Relaxed structures: BiSb3SeTe5

One point defect at a time was put into BiSb3SeTe5: Te vacancy (site 2 of 5); Sb-on-Te antisite (site 2 of 5); Te interstitial. The perfect cell has 30 atoms. Its lattice was held, and the atoms relaxed.

A neutral Te vacancy (site 2 of 5) in BiSb3SeTe5 (Cm), 30-atom cell, relaxed in PBE+D3(BJ):
29
Lattice="-0.4567 6.392 -3.6621 -0.9134 0 -7.3241 -19.4299 -2.1307 3.6629" pbc="T T T"
Sb -3.267 4.271 -9.503
Se -4.566 2.141 -8.101
Te -10.923 2.209 -7.267
Te -1.041 4.264 -7.304
Te -6.879 4.3 -6.556
Sb -2.813 2.129 -5.859
Sb -12.704 4.418 -5.762
Bi -8.433 2.131 -5.145
Sb -18.613 4.264 -5.112
Se -4.112 -0.001 -4.459
Te -14.127 2.139 -4.438
Se -4.106 4.25 -4.44
Te -10.483 -0.003 -3.744
Te -0.554 2.126 -3.647
Te -10.478 4.185 -3.608
Te -6.394 2.091 -2.899
Te -16.604 4.29 -2.904
Te -16.593 -0.005 -2.849
Sb -2.368 -0.015 -2.175
Sb -12.239 1.992 -2.112
Bi -8.183 0.007 -1.463
Sb -18.15 2.122 -1.45
Bi -7.977 4.26 -1.485
Te -13.671 4.266 -0.781
Te -0.129 -0.002 0.012
Te -5.974 -0.001 0.699
Te -16.143 2.093 0.758
Sb -11.824 0 1.292
Sb -17.7 -0.002 2.203

A neutral Sb-on-Te antisite (site 2 of 5) in BiSb3SeTe5 (Cm), 30-atom cell, relaxed in PBE+D3(BJ):
30
Lattice="-0.4567 6.392 -3.6621 -0.9134 0 -7.3241 -19.4299 -2.1307 3.6629" pbc="T T T"
Sb -3.284 4.274 -9.505
Bi -8.907 4.257 -8.798
Se -4.564 2.133 -8.101
Te -1.038 0.001 -7.308
Te -1.038 4.262 -7.31
Te -6.84 4.262 -6.574
Sb -2.829 2.135 -5.858
Sb -12.702 4.329 -5.815
Bi -8.451 2.121 -5.145
Sb -18.641 4.269 -5.113
Se -4.109 -0.005 -4.452
Se -4.113 4.272 -4.452
Te -14.19 2.132 -4.43
Te -10.397 -0.002 -3.66
Te -0.561 2.139 -3.654
Te -10.406 4.251 -3.655
Te -16.618 0 -2.868
Te -6.376 2.114 -2.914
Te -16.613 4.284 -2.9
Sb -2.378 -0.001 -2.182
Sb -12.253 2.07 -2.156
Bi -8.073 -0.006 -1.469
Sb -18.194 2.131 -1.45
Sb -13.84 -0.004 -0.751
Te -13.733 4.263 -0.768
Te -9.94 2.128 0
Te -5.928 -0.009 0.733
Te -16.165 2.115 0.767
Sb -11.804 0 1.394
Sb -17.729 0.004 2.204

A neutral Te interstitial in BiSb3SeTe5 (Cm), 30-atom cell, relaxed in PBE+D3(BJ):
31
Lattice="-0.4567 6.392 -3.6621 -0.9134 0 -7.3241 -19.4299 -2.1307 3.6629" pbc="T T T"
Te -1.337 4.371 -7.407
Te -17.509 2.343 -6.599
Te -6.779 4.132 -6.626
Sb -3.066 2.267 -5.938
Sb -12.487 3.922 -5.922
Sb -12.363 -0.117 -5.729
Bi -8.368 2.009 -5.138
Se -4.317 0.07 -4.505
Se -4.314 4.354 -4.539
Te -13.944 1.905 -4.261
Te -0.927 2.274 -3.764
Te -10.328 4.149 -3.743
Te -10.253 -0.184 -3.581
Te -17.125 0.218 -3.079
Te -6.299 2.067 -2.956
Te -16.962 4.378 -2.965
Sb -2.596 0.125 -2.296
Sb -2.606 4.378 -2.277
Sb -11.9 2.024 -2.16
Te -14.453 -1.014 -1.898
Sb -18.556 -1.932 -1.542
Bi -7.844 -0.112 -1.5
Sb -18.563 2.356 -1.532
Bi -7.916 4.158 -1.504
Te -13.589 4.149 -1.084
Se -3.862 2.199 -0.892
Te -0.422 0.14 -0.053
Te -13.712 0.841 -0.012
Te -9.695 1.979 -0.048
Te -5.837 -0.074 0.726
Sb -18.145 0.153 2.063
